Relaxed structures: Ti4CuAl

In Ti4CuAl, every Ti atom was replaced by Zr or Hf. Each began in the structure of Ti4CuAl, and the atoms and the lattice relaxed within its symmetry.

Zr4CuAl (P4/mmm), relaxed in PBEsol (GPAW):
{"group": "P4/mmm", "cell": {"a": 3.084, "c": 12.183}, "sites": [["Al", "1d", 0.5, 0.5, 0.5], ["Cu", "1a", 0, 0, 0], ["Zr", "2g", 0, 0, 0.3339], ["Zr", "2h", 0.5, 0.5, 0.1455]]}

Hf4CuAl (P4/mmm), relaxed in PBEsol (GPAW):
{"group": "P4/mmm", "cell": {"a": 3.139, "c": 11.562}, "sites": [["Al", "1d", 0.5, 0.5, 0.5], ["Cu", "1a", 0, 0, 0], ["Hf", "2g", 0, 0, 0.3316], ["Hf", "2h", 0.5, 0.5, 0.1494]]}

Hf4CuAl (P4/mmm), held on the lattice of Ti4CuAl, relaxed in r2SCAN (VASP):
{"group": "P4/mmm", "cell": {"a": 2.919, "c": 11.23}, "sites": [["Al", "1d", 0.5, 0.5, 0.5], ["Cu", "1a", 0, 0, 0], ["Hf", "2g", 0, 0, 0.3346], ["Hf", "2h", 0.5, 0.5, 0.1485]]}

Hf4CuAl (P4/mmm), held on the lattice of Ti4CuAl, relaxed in PBEsol (GPAW):
{"group": "P4/mmm", "cell": {"a": 2.845, "c": 11.529}, "sites": [["Al", "1d", 0.5, 0.5, 0.5], ["Cu", "1a", 0, 0, 0], ["Hf", "2g", 0, 0, 0.3351], ["Hf", "2h", 0.5, 0.5, 0.1486]]}
